Relaxed structures: SrAg2Te2

Films of SrAg2Te2 with (10-11) faces were cut to different thicknesses. Each has the bulk's composition, and bare surfaces. Indices refer to the conventional cell of the ordered crystal (P-3m1). The in-plane lattice was held at the bulk's, and all atoms relaxed.

The (10-11) surface of SrAg2Te2 (P-3m1), 3.5 Å film, relaxed in HSE06:
5
Lattice="4.7128 0 0 -2.3564 8.7127 0 0 0 15.0859" pbc="T T F"
Te 2.356 8.43 7.203
Sr 2.356 1.918 7.543
Ag 0 7.018 7.471
Ag 2.356 5.531 7.615
Te 0 4.118 7.883

The (10-11) surface of SrAg2Te2 (P-3m1), 3.5 Å film, relaxed in PBEsol:
5
Lattice="4.6277 0 0 -2.3139 8.5428 0 0 0 15.0859" pbc="T T F"
Te 2.314 8.253 7.048
Ag 0 6.878 7.45
Sr 2.314 1.88 7.543
Ag 2.314 5.426 7.636
Te 0 4.051 8.038

The (10-11) surface of SrAg2Te2 (P-3m1), 3.5 Å film, relaxed in r2SCAN:
5
Lattice="4.6953 0 0 -2.3476 8.7237 0 0 0 15.0859" pbc="T T F"
Te 2.348 8.437 7.171
Sr 2.348 1.92 7.543
Ag 0 7.007 7.461
Ag 2.348 5.557 7.625
Te 0 4.127 7.915

The (10-11) surface of SrAg2Te2 (P-3m1), 7.1 Å film, relaxed in HSE06:
10
Lattice="4.7128 0 0 -2.3564 8.7127 0 0 0 18.6255" pbc="T T F"
Te 2.356 8.4 7.1
Ag 0 6.966 7.375
Sr 2.356 1.902 7.695
Te 0 4.214 7.685
Ag 2.356 5.69 8.704
Ag 0 0.063 9.921
Te 2.356 1.54 10.941
Sr 0 3.851 10.93
Ag 0 7.501 11.25
Te 2.356 6.066 11.525

The (10-11) surface of SrAg2Te2 (P-3m1), 7.1 Å film, relaxed in PBEsol:
10
Lattice="4.6277 0 0 -2.3139 8.5428 0 0 0 18.6255" pbc="T T F"
Te 2.314 8.276 7.001
Sr 2.314 1.942 7.705
Te 0 4.247 7.743
Ag 0 7.017 7.81
Ag 2.314 5.633 8.837
Ag 0 0.008 9.788
Ag 0 7.167 10.816
Te 2.314 1.394 10.883
Sr 0 3.699 10.92
Te 2.314 5.908 11.625

The (10-11) surface of SrAg2Te2 (P-3m1), 7.1 Å film, relaxed in r2SCAN:
10
Lattice="4.6953 0 0 -2.3476 8.7237 0 0 0 18.6255" pbc="T T F"
Te 2.348 8.437 7.014
Sr 2.348 1.959 7.674
Te 0 4.29 7.72
Ag 0 7.093 7.726
Ag 2.348 5.75 8.794
Ag 0 0.01 9.832
Te 2.348 1.471 10.905
Ag 0 7.392 10.899
Sr 0 3.802 10.952
Te 2.348 6.047 11.612

The (10-11) surface of SrAg2Te2 (P-3m1), 10.6 Å film, relaxed in HSE06:
15
Lattice="4.7128 0 0 -2.3564 8.7127 0 0 0 22.1651" pbc="T T F"
Te 2.356 8.423 6.985
Ag 0 6.976 7.266
Sr 2.356 1.93 7.614
Te 0 4.227 7.736
Ag 2.356 5.718 8.548
Ag 0 0.008 9.82
Te 2.356 1.449 10.801
Sr 0 3.836 11.083
Te 2.356 6.222 11.364
Ag 0 7.663 12.345
Ag 2.356 1.953 13.617
Te 0 3.444 14.429
Sr 2.356 5.741 14.551
Ag 0 0.695 14.899
Te 0 7.961 15.18

The (10-11) surface of SrAg2Te2 (P-3m1), 10.6 Å film, relaxed in PBEsol:
15
Lattice="4.6277 0 0 -2.3139 8.5428 0 0 0 22.1651" pbc="T T F"
Te 2.314 8.345 6.88
Sr 2.314 1.999 7.646
Ag 0 7.06 7.641
Te 0 4.287 7.81
Ag 2.314 5.689 8.667
Ag 2.314 8.512 9.658
Te 2.314 1.329 10.748
Sr 0 3.761 11.083
Te 2.314 6.193 11.417
Ag 0 7.552 12.507
Ag 2.314 1.832 13.498
Te 0 3.235 14.355
Ag 0 0.461 14.524
Sr 2.314 5.522 14.519
Te 0 7.72 15.286

The (10-11) surface of SrAg2Te2 (P-3m1), 10.6 Å film, relaxed in r2SCAN:
15
Lattice="4.6953 0 0 -2.3476 8.7237 0 0 0 22.1651" pbc="T T F"
Te 2.348 8.492 6.895
Ag 0 7.096 7.46
Sr 2.348 1.998 7.594
Te 0 4.312 7.756
Ag 2.348 5.815 8.589
Ag 2.348 8.673 9.722
Te 2.348 1.417 10.762
Sr 0 3.84 11.083
Te 2.348 6.264 11.403
Ag 0 7.732 12.443
Ag 2.348 1.866 13.576
Te 0 3.369 14.41
Sr 2.348 5.683 14.572
Ag 0 0.584 14.705
Te 0 7.913 15.27

The (10-11) surface of SrAg2Te2 (P-3m1), 14.2 Å film, relaxed in HSE06:
20
Lattice="4.7128 0 0 -2.3564 8.7127 0 0 0 25.7048" pbc="T T F"
Te 2.356 8.412 6.987
Ag 0 6.967 7.25
Sr 2.356 1.921 7.577
Te 0 4.219 7.687
Ag 2.356 5.7 8.538
Ag 2.356 8.686 9.832
Te 2.356 1.48 10.764
Sr 0 3.835 11.02
Te 2.356 6.17 11.361
Ag 0 7.629 12.097
Ag 2.356 1.961 13.608
Te 0 3.419 14.344
Sr 2.356 5.754 14.684
Te 0 8.11 14.941
Ag 0 0.904 15.873
Ag 0 3.889 17.167
Te 2.356 5.37 18.018
Sr 0 7.668 18.127
Ag 2.356 2.622 18.455
Te 0 1.177 18.718

The (10-11) surface of SrAg2Te2 (P-3m1), 14.2 Å film, relaxed in PBEsol:
20
Lattice="4.6277 0 0 -2.3139 8.5428 0 0 0 25.7048" pbc="T T F"
Te 2.314 8.346 6.897
Sr 2.314 2.006 7.615
Ag 0 7.064 7.648
Te 0 4.289 7.773
Ag 2.314 5.679 8.651
Ag 2.314 8.478 9.69
Te 2.314 1.38 10.713
Sr 0 3.768 11.039
Te 2.314 6.132 11.415
Ag 0 7.497 12.254
Ag 2.314 1.905 13.451
Te 0 3.27 14.29
Sr 2.314 5.634 14.666
Te 0 8.022 14.991
Ag 0 0.925 16.015
Ag 0 3.723 17.053
Te 2.314 5.113 17.932
Ag 2.314 2.338 18.056
Sr 0 7.396 18.09
Te 0 1.056 18.807

The (10-11) surface of SrAg2Te2 (P-3m1), 14.2 Å film, relaxed in r2SCAN:
20
Lattice="4.6953 0 0 -2.3476 8.7237 0 0 0 25.7048" pbc="T T F"
Te 2.348 8.506 6.897
Ag 0 7.111 7.444
Sr 2.348 2.016 7.549
Te 0 4.328 7.698
Ag 2.348 5.819 8.567
Ag 2.348 8.657 9.738
Te 2.348 1.481 10.717
Sr 0 3.861 11.014
Te 2.348 6.227 11.389
Ag 0 7.703 12.152
Ag 2.348 1.899 13.553
Te 0 3.375 14.316
Sr 2.348 5.74 14.691
Te 0 8.12 14.988
Ag 0 0.944 15.967
Ag 0 3.782 17.138
Te 2.348 5.274 18.007
Sr 0 7.586 18.156
Ag 2.348 2.491 18.261
Te 0 1.096 18.808
